Relaxed structures: Fe7Co

In Fe7Co, one Co atom in 4 was replaced by Al, Ga or Au. All runs used one cell of 32 atoms, in which the atoms and the lattice relaxed.

Al substituting for Co in Fe7Co (Pmmm), 1 in 4, spin-polarized, relaxed in PBEsol:
{"group": "Fmmm", "cell": {"a": 7.908, "b": 11.207, "c": 15.842}, "sites": [["Al", "4a", 0, 0, 0], ["Co", "4b", 0, 0, 0.5], ["Co", "8h", 0, 0.2483, 0], ["Fe", "8c", 0, 0.25, 0.25], ["Fe", "8i", 0, 0, 0.2508], ["Fe", "16j", 0.25, 0.25, 0.1255], ["Fe", "16k", 0.25, 0.1248, 0.25], ["Fe", "16m", 0, 0.1245, 0.3749], ["Fe", "16m", 0, 0.1274, 0.1267], ["Fe", "16n", 0.2476, 0, 0.1238], ["Fe", "16o", 0.2449, 0.127, 0.5]]}

Ga substituting for Co in Fe7Co (Pmmm), 1 in 4, spin-polarized, relaxed in PBEsol:
{"group": "Fmmm", "cell": {"a": 7.91, "b": 11.217, "c": 15.847}, "sites": [["Co", "4b", 0, 0, 0.5], ["Co", "8h", 0, 0.2495, 0], ["Fe", "8c", 0, 0.25, 0.25], ["Fe", "8i", 0, 0, 0.2506], ["Fe", "16j", 0.25, 0.25, 0.1255], ["Fe", "16k", 0.25, 0.1249, 0.25], ["Fe", "16m", 0, 0.1244, 0.3748], ["Fe", "16m", 0, 0.1274, 0.1266], ["Fe", "16n", 0.2483, 0, 0.1242], ["Fe", "16o", 0.2455, 0.127, 0.5], ["Ga", "4a", 0, 0, 0]]}

Au substituting for Co in Fe7Co (Pmmm), 1 in 4, spin-polarized, relaxed in PBEsol:
{"group": "Fmmm", "cell": {"a": 7.973, "b": 11.229, "c": 15.978}, "sites": [["Au", "4b", 0, 0, 0.5], ["Co", "4a", 0, 0, 0], ["Co", "8h", 0, 0.2467, 0.5], ["Fe", "8c", 0, 0.25, 0.25], ["Fe", "8i", 0, 0, 0.2489], ["Fe", "16j", 0.25, 0.25, 0.126], ["Fe", "16k", 0.25, 0.1245, 0.25], ["Fe", "16m", 0, 0.1247, 0.125], ["Fe", "16m", 0, 0.1293, 0.3701], ["Fe", "16n", 0.2498, 0, 0.1251], ["Fe", "16o", 0.2389, 0.1297, 0]]}
